Monoclinic MgZnSi2P4 from first principles

MgZnSi2P4 was derived from MgGeN2 (Cm) by replacing Ge by Si, then replacing N by P, then replacing 50% of the Mg by Zn in an ordered pattern.

Method
Structure relaxed by HSE06 in our DFT code. Relaxed separately: r2SCAN (our DFT code) and the machine-learned potential PET-OMAD-S+D3(BJ).

Computing times, on virtual CPUs of a shared AMD EPYC server
Method | k-points | One run
HSE06 (our DFT code) | 8×8×4 | 64 s on 4 CPUs
r2SCAN (our DFT code) | 8×8×4 | 76 s on 1 CPU
r2SCAN+rVV10 (our DFT code) | 8×8×4 | 48 s on 1 CPU
DD-r2SCANH (VASP) | 4×4×2 | not given
PET-OMAD-S+D3(BJ) | n/a | under 1 s on 1 CPU
One run is the wall time to compute the 8-atom cell from scratch, at fixed geometry with those k-points, plus any analysis of its bands, orbitals and charges, which differs between methods. One run of DD-r2SCANH (VASP) leaves out the run for its permittivity.

The formation energy's elemental references include orthorhombic P.

Structure
{"space_group": "Cm (No. 8)", "abc_angstrom": [12.633, 3.762, 6.83], "angles": [90, 98.63, 90], "sites": [["P", "2a", 0.1948, 0, 0.0939], ["P", "2a", 0.4475, 0, 0.8061], ["P", "2a", 0.6712, 0, 0.5465], ["P", "2a", 0.9298, 0, 0.3209], ["Zn", "2a", 0.0045, 0, 0.9959], ["Mg", "2a", 0.2502, 0, 0.7567], ["Si", "2a", 0.4929, 0, 0.5078], ["Si", "2a", 0.7456, 0, 0.2721]]}

Properties
Method | Band gap (eV) | Formation energy (eV/atom) | Volume per atom (Å³) | Bulk modulus (GPa)
HSE06 | 1.12 | −0.376 | 20.05 | n/a
r2SCAN | 0.70 | −0.394 | 19.99 | n/a
PET-OMAD-S+D3(BJ) | n/a | −0.277 | 19.25 | 84

In HSE06 the gap is indirect. LDA in the program GPAW disagrees on the band gap, giving 0.38 eV. PBEsol in our DFT code disagrees on the band gap, giving 0.38 eV. TM in the program VASP has no result, as its relaxation didn't settle in 14 steps.

Stability
At 0 K, HSE06 finds no imaginary vibration at the zone centre. Its HSE06 energy of mixing from MgSiP2 and ZnSiP2 in the Cm structure is +9 meV/atom.